Relaxed structures: Ti3AuH3

In Ti3AuH3, one Au atom in 4 was replaced by Ga or Sb. All runs used one cell of 28 atoms, in which the atoms and the lattice relaxed.

Ti3AuH3 (Pm-3n), relaxed in SG4 (VASP):
{"group": "Pm-3n", "cell": {"a": 5.23}, "sites": [["Au", "2a", 0, 0, 0], ["H", "6d", 0, 0.25, 0.5], ["Ti", "6c", 0, 0.5, 0.25]]}

Ti3AuH3 (Pm-3n), relaxed in PBEsol+SOC (our DFT code):
{"group": "Pm-3n", "cell": {"a": 5.225}, "sites": [["Au", "2a", 0, 0, 0], ["H", "6d", 0, 0.25, 0.5], ["Ti", "6c", 0, 0.5, 0.25]]}

Ti3AuH3 (Pm-3n), relaxed in r2SCAN+SOC (our DFT code):
{"group": "Pm-3n", "cell": {"a": 5.263}, "sites": [["Au", "2a", 0, 0, 0], ["H", "6d", 0, 0.25, 0.5], ["Ti", "6c", 0, 0.5, 0.25]]}

Ti3AuH3 (Pm-3n), relaxed in HSE06 (our DFT code):
{"group": "Pm-3n", "cell": {"a": 5.257}, "sites": [["Au", "2a", 0, 0, 0], ["H", "6d", 0, 0.25, 0.5], ["Ti", "6c", 0, 0.5, 0.25]]}

Ga substituting for Au in Ti3AuH3 (Pm-3n), 1 in 4, relaxed in r2SCAN (our DFT code):
{"group": "Fm-3", "cell": {"a": 10.53}, "sites": [["Au", "4b", 0, 0, 0.5], ["Au", "8c", 0.25, 0.25, 0.25], ["Ga", "4a", 0, 0, 0], ["H", "48h", 0, 0.2468, 0.3752], ["Ti", "48h", 0, 0.1253, 0.2454]]}

Ga substituting for Au in Ti3AuH3 (Pm-3n), 1 in 4, relaxed in PBEsol (VASP):
{"group": "Fm-3", "cell": {"a": 10.452}, "sites": [["Au", "4b", 0, 0, 0.5], ["Au", "8c", 0.25, 0.25, 0.25], ["Ga", "4a", 0, 0, 0], ["H", "48h", 0, 0.2468, 0.3753], ["Ti", "48h", 0, 0.1253, 0.2457]]}

Ga substituting for Au in Ti3AuH3 (Pm-3n), 1 in 4, relaxed in SG4 (VASP):
{"group": "Fm-3", "cell": {"a": 10.455}, "sites": [["Au", "4b", 0, 0, 0.5], ["Au", "8c", 0.25, 0.25, 0.25], ["Ga", "4a", 0, 0, 0], ["H", "48h", 0, 0.247, 0.3753], ["Ti", "48h", 0, 0.1253, 0.246]]}

Ga substituting for Au in Ti3AuH3 (Pm-3n), 1 in 4, relaxed in PBEsol+SOC (our DFT code):
{"group": "Fm-3", "cell": {"a": 10.444}, "sites": [["Au", "4b", 0, 0, 0.5], ["Au", "8c", 0.25, 0.25, 0.25], ["Ga", "4a", 0, 0, 0], ["H", "48h", 0, 0.2473, 0.3754], ["Ti", "48h", 0, 0.1254, 0.2461]]}

Ga substituting for Au in Ti3AuH3 (Pm-3n), 1 in 4, relaxed in r2SCAN+SOC (our DFT code):
{"group": "Fm-3", "cell": {"a": 10.52}, "sites": [["Au", "4b", 0, 0, 0.5], ["Au", "8c", 0.25, 0.25, 0.25], ["Ga", "4a", 0, 0, 0], ["H", "48h", 0, 0.2472, 0.3752], ["Ti", "48h", 0, 0.1253, 0.2458]]}

Ga substituting for Au in Ti3AuH3 (Pm-3n), 1 in 4, relaxed in HSE06 (our DFT code):
{"group": "Fm-3", "cell": {"a": 10.504}, "sites": [["Au", "4b", 0, 0, 0.5], ["Au", "8c", 0.25, 0.25, 0.25], ["Ga", "4a", 0, 0, 0], ["H", "48h", 0, 0.2469, 0.375], ["Ti", "48h", 0, 0.1253, 0.2456]]}

Sb substituting for Au in Ti3AuH3 (Pm-3n), 1 in 4, relaxed in r2SCAN (our DFT code):
{"group": "Fm-3", "cell": {"a": 10.587}, "sites": [["Au", "4b", 0, 0, 0.5], ["Au", "8c", 0.25, 0.25, 0.25], ["H", "48h", 0, 0.2452, 0.375], ["Sb", "4a", 0, 0, 0], ["Ti", "48h", 0, 0.1261, 0.2452]]}

Sb substituting for Au in Ti3AuH3 (Pm-3n), 1 in 4, relaxed in PBEsol (VASP):
{"group": "Fm-3", "cell": {"a": 10.506}, "sites": [["Au", "4b", 0, 0, 0.5], ["Au", "8c", 0.25, 0.25, 0.25], ["H", "48h", 0, 0.2452, 0.3753], ["Sb", "4a", 0, 0, 0], ["Ti", "48h", 0, 0.126, 0.2454]]}

Sb substituting for Au in Ti3AuH3 (Pm-3n), 1 in 4, relaxed in SG4 (VASP):
{"group": "Fm-3", "cell": {"a": 10.506}, "sites": [["Au", "4b", 0, 0, 0.5], ["Au", "8c", 0.25, 0.25, 0.25], ["H", "48h", 0, 0.2454, 0.3752], ["Sb", "4a", 0, 0, 0], ["Ti", "48h", 0, 0.126, 0.2455]]}

Sb substituting for Au in Ti3AuH3 (Pm-3n), 1 in 4, relaxed in PBEsol+SOC (our DFT code):
{"group": "Fm-3", "cell": {"a": 10.496}, "sites": [["Au", "4b", 0, 0, 0.5], ["Au", "8c", 0.25, 0.25, 0.25], ["H", "48h", 0, 0.2456, 0.3753], ["Sb", "4a", 0, 0, 0], ["Ti", "48h", 0, 0.126, 0.2457]]}

Sb substituting for Au in Ti3AuH3 (Pm-3n), 1 in 4, relaxed in r2SCAN+SOC (our DFT code):
{"group": "Fm-3", "cell": {"a": 10.577}, "sites": [["Au", "4b", 0, 0, 0.5], ["Au", "8c", 0.25, 0.25, 0.25], ["H", "48h", 0, 0.2456, 0.3751], ["Sb", "4a", 0, 0, 0], ["Ti", "48h", 0, 0.1261, 0.2456]]}

Sb substituting for Au in Ti3AuH3 (Pm-3n), 1 in 4, relaxed in HSE06 (our DFT code):
{"group": "Fm-3", "cell": {"a": 10.552}, "sites": [["Au", "4b", 0, 0, 0.5], ["Au", "8c", 0.25, 0.25, 0.25], ["H", "48h", 0, 0.2446, 0.3748], ["Sb", "4a", 0, 0, 0], ["Ti", "48h", 0, 0.126, 0.2443]]}
